Computed properties of NbTaO4 (I-4m2)

NbTaO4 was built from NbWO4 (I-4m2; itself made from NbO2 by substitution) by replacing W by Ta.

The geometry is from PBE (GPAW, 800 eV cutoff) under symmetry constraints.

Computing times, on virtual CPUs of a shared server
Method | k-points | One run
PBE (GPAW) | 10×10×10 | 2.8 min on 8 CPUs
r2SCAN (VASP) | 10×10×10 | not given
One run is the wall time to compute the 6-atom cell from scratch, at fixed geometry with those k-points, plus any analysis of its bands, orbitals and charges, which differs between methods.

A machine-learned potential finds that this structure, once disturbed, distorts and gains at least 9 meV per atom. The density of states is a broadened average over interpolated bands, and can be 20% or more from the value at the Fermi level itself.

The crystal is tetragonal (I-4m2). Its primitive cell in extended XYZ format, in Å:
6
Lattice="-4.0363 0 0 0 4.0363 0 2.0181 -2.0181 -4.4247" pbc="T T T"
O -2.018 0 -0.067
O 0 0 -2.169
O -2.018 0 -4.357
O -2.018 2.018 -2.255
Nb 0 0 0
Ta -2.018 0 -2.212

Method | Formation energy (eV/atom) | Volume per atom (Å³) | Density of states at E_F (states/eV per atom)
PBE | −2.550 | 12.01 | 0.26

It has no band gap in PBE, and the states at the Fermi level are mainly Nb d and Ta d. The machine-learned potential PET-OMat-S has no result, as it relaxes the parent to another structure.